Crystal record: Ti2NbC2 (C2/c)

Ti2NbC2 was derived from Ta2NbC2 (C2/c) by replacing Ta by Ti.

Structure relaxed by r2SCAN in our DFT code. Relaxed separately: PBEsol (our DFT code).

Computing times, on virtual CPUs of a shared AMD EPYC server
Method | k-points | One run
r2SCAN (our DFT code) | 7×7×6 | 72 s on 1 CPU
PBEsol (our DFT code) | 7×7×6 | 42 s on 1 CPU
TM (VASP) | 7×7×6 | not given
r2SCAN+SOC (our DFT code) | 7×7×6 | 78 s on 4 CPUs
HSE06 (our DFT code) | 7×7×6 | 43 s on 6 CPUs
HISS (our DFT code) | 7×7×6 | 45 s on 6 CPUs
One run is the wall time to compute the 10-atom cell from scratch, at fixed geometry with those k-points, plus any analysis of its bands, orbitals and charges, which differs between methods.

The formation energy's elemental references include diamond-cubic C. The resistivity is only the part that phonons cause in a perfect, ordered crystal, by the Boltzmann equation with harmonic phonons and no thermal expansion. In tests, half of 74 compounds measured 1.1 to 2 times r2SCAN's value, or 1.2 to 2.1 times PBEsol's, in part from their defects. A quarter measured more, carbides often several times as much, and a few about a third less than was computed. The mean over directions is the inverse of the mean conductivity, and is near a polycrystal's value.

The crystal is monoclinic (C2/c). Its primitive cell in POSCAR format:
Ti2NbC2
1.0
2.6714 -4.6342 0.0411
2.6714 4.6342 0.0411
-1.8088 0 5.0402
C Nb Ti
4 2 4
Direct
0.1597 0.3327 0.5016
0.8403 0.6673 0.4984
0.6673 0.8403 0.9984
0.3327 0.1597 0.0016
0.5686 0.4314 0.75
0.4314 0.5686 0.25
0.932 0.068 0.75
0.068 0.932 0.25
0.2485 0.7515 0.75
0.7515 0.2485 0.25

At 0 K, r2SCAN finds no imaginary vibration in a supercell of 80 atoms.

Property | Method and value
Formation energy (eV/atom) | r2SCAN gives −0.830, PBEsol gives −0.755
Volume per atom (Å³) | r2SCAN gives 12.55, PBEsol gives 12.25
Resistivity from phonons at 300 K (mean over directions), in μΩ cm | r2SCAN gives 26.8, PBEsol gives 24.4
Bulk modulus (GPa) | PBEsol gives 197

It has no band gap in r2SCAN, and the states at the Fermi level are mainly Ti d and Nb d. It has none in HSE06 or HISS either.